Crystal record: PtSnTe3S (P3m1)

This crystal was derived from PtPdTe3S (P3m1; itself made from PdTe2 by substitution) by replacing Pd by Sn.

How was it computed?
rVV10: plane-wave DFT (our DFT code), gave the structure
HSE06+D3(BJ): hybrid DFT (our DFT code), relaxed for itself
r2SCAN+D3(BJ): meta-GGA DFT (our DFT code), relaxed for itself

Computing times, on virtual CPUs of a shared AMD EPYC server
Method | k-points | One run
rVV10 (our DFT code) | 10×10×4 | 53 s on 1 CPU
r2SCAN+SOC (VASP) | 10×10×4 | not given
r2SCAN+D3(BJ) (our DFT code) | 10×10×4 | 40 s on 1 CPU
v2-sregTM (VASP) | 10×10×4 | not given
HSE06+D3(BJ) (our DFT code) | 8×8×3 | 54 s on 4 CPUs
One run is the wall time to compute the 6-atom cell from scratch, at fixed geometry with those k-points, plus any analysis of its bands, orbitals and charges, which differs between methods.

The formation energy's elemental references include the S8 molecule. HSE06+D3(BJ) (our DFT code): In tests on layered crystals, this functional made a layer's own lattice about 1% too small, and put the layers about 3% too close. HSE06+D3(BJ) tends to make a metal's bands too wide and its moments too large, so a GGA is often nearer to measurement. The density of states is a broadened average over interpolated bands, and can be 20% or more from the value at the Fermi level itself. The geometry comes from the rVV10 functional, which tends to make lattice constants too large, by up to about 3%.

What does the calculation predict?
Property | Method and value
Formation energy (eV/atom) | rVV10 gives −0.301, HSE06+D3(BJ) gives −0.389, r2SCAN+D3(BJ) gives −0.355
Volume per atom (Å³) | rVV10 gives 27.08, HSE06+D3(BJ) gives 24.07, r2SCAN+D3(BJ) gives 26.19
Bulk modulus (GPa) | rVV10 gives 49, r2SCAN+D3(BJ) gives 40
Density of states at E_F (states/eV per atom) | rVV10 gives 0.52, HSE06+D3(BJ) gives 0.38, r2SCAN+D3(BJ) gives 0.34
Shear modulus (GPa) | rVV10 gives 12, r2SCAN+D3(BJ) gives 15
Highest phonon at Γ (cm⁻¹) | rVV10 gives 208, r2SCAN+D3(BJ) gives 249

It has no band gap in rVV10. It has none in HSE06+D3(BJ) either.

What is known of its stability?
At 0 K, rVV10 finds no imaginary vibration at the zone centre.

Where are the atoms?
The crystal is trigonal (P3m1). Its primitive cell in extended XYZ format, in Å:
6
Lattice="4.1175 0 0 -2.0587 3.5658 0 0 0 11.0658" pbc="T T T"
S 2.059 1.189 3.813
Sn 0 0 5.269
Te 0 2.377 1.512
Te 0 2.377 7.126
Te 2.059 1.189 9.812
Pt 0 0 0.132